Relaxed structures: InGaSe2

In InGaSe2, every Se atom was replaced by S or Te. Each began in the structure of InGaSe2, and the atoms and the lattice relaxed within its symmetry.

InGaSe2 (P-3m1), relaxed in PBEsol+D3 (GPAW):
{"group": "P-3m1", "cell": {"a": 3.852, "c": 16.103}, "sites": [["Ga", "2d", "1/3", "2/3", 0.3358], ["In", "2d", "1/3", "2/3", 0.1755], ["Se", "2d", "1/3", "2/3", 0.5941], ["Se", "2d", "1/3", "2/3", 0.9081]]}

InGaSe2 (P-3m1), relaxed in optB88-vdW (CP2K):
{"group": "P-3m1", "cell": {"a": 3.962, "c": 16.696}, "sites": [["Ga", "2d", "1/3", "2/3", 0.338], ["In", "2d", "1/3", "2/3", 0.1786], ["Se", "2d", "1/3", "2/3", 0.5939], ["Se", "2d", "1/3", "2/3", 0.9034]]}

InGaS2 (P-3m1), relaxed in PBEsol+D3 (GPAW):
{"group": "P-3m1", "cell": {"a": 3.692, "c": 15.595}, "sites": [["Ga", "2d", "1/3", "2/3", 0.3391], ["In", "2d", "1/3", "2/3", 0.173], ["S", "2d", "1/3", "2/3", 0.5941], ["S", "2d", "1/3", "2/3", 0.9079]]}

InGaS2 (P-3m1), relaxed in r2SCAN+rVV10 (VASP):
{"group": "P-3m1", "cell": {"a": 3.714, "c": 16.002}, "sites": [["Ga", "2d", "1/3", "2/3", 0.3383], ["In", "2d", "1/3", "2/3", 0.1747], ["S", "2d", "1/3", "2/3", 0.5981], ["S", "2d", "1/3", "2/3", 0.904]]}

InGaS2 (P-3m1), relaxed in optB88-vdW (CP2K):
{"group": "P-3m1", "cell": {"a": 3.782, "c": 15.959}, "sites": [["Ga", "2d", "1/3", "2/3", 0.3438], ["In", "2d", "1/3", "2/3", 0.1767], ["S", "2d", "1/3", "2/3", 0.5915], ["S", "2d", "1/3", "2/3", 0.9035]]}

InGaTe2 (P-3m1), relaxed in PBE+D3(BJ) (VASP):
{"group": "P-3m1", "cell": {"a": 4.188, "c": 17.159}, "sites": [["Ga", "2d", "1/3", "2/3", 0.3317], ["In", "2d", "1/3", "2/3", 0.1791], ["Te", "2d", "1/3", "2/3", 0.5959], ["Te", "2d", "1/3", "2/3", 0.9066]]}

InGaTe2 (P-3m1), relaxed in PBEsol+D3 (GPAW):
{"group": "P-3m1", "cell": {"a": 4.147, "c": 16.848}, "sites": [["Ga", "2d", "1/3", "2/3", 0.3318], ["In", "2d", "1/3", "2/3", 0.179], ["Te", "2d", "1/3", "2/3", 0.5955], ["Te", "2d", "1/3", "2/3", 0.9066]]}

InGaTe2 (P-3m1), relaxed in r2SCAN+rVV10 (VASP):
{"group": "P-3m1", "cell": {"a": 4.184, "c": 17.526}, "sites": [["Ga", "2d", "1/3", "2/3", 0.3297], ["In", "2d", "1/3", "2/3", 0.181], ["Te", "2d", "1/3", "2/3", 0.6004], ["Te", "2d", "1/3", "2/3", 0.9018]]}

InGaS2 (P-3m1), held on the lattice of InGaSe2, relaxed in PBE+D3(BJ) (VASP):
{"group": "P-3m1", "cell": {"a": 3.893, "c": 16.411}, "sites": [["Ga", "2d", "1/3", "2/3", 0.3342], ["In", "2d", "1/3", "2/3", 0.1727], ["S", "2d", "1/3", "2/3", 0.6069], ["S", "2d", "1/3", "2/3", 0.8994]]}

InGaS2 (P-3m1), held on the lattice of InGaSe2, relaxed in PBEsol+D3 (GPAW):
{"group": "P-3m1", "cell": {"a": 3.852, "c": 16.103}, "sites": [["Ga", "2d", "1/3", "2/3", 0.3344], ["In", "2d", "1/3", "2/3", 0.1721], ["S", "2d", "1/3", "2/3", 0.605], ["S", "2d", "1/3", "2/3", 0.901]]}

InGaS2 (P-3m1), held on the lattice of InGaSe2, relaxed in r2SCAN+rVV10 (VASP):
{"group": "P-3m1", "cell": {"a": 3.879, "c": 16.588}, "sites": [["Ga", "2d", "1/3", "2/3", 0.3348], ["In", "2d", "1/3", "2/3", 0.1757], ["S", "2d", "1/3", "2/3", 0.6077], ["S", "2d", "1/3", "2/3", 0.8948]]}
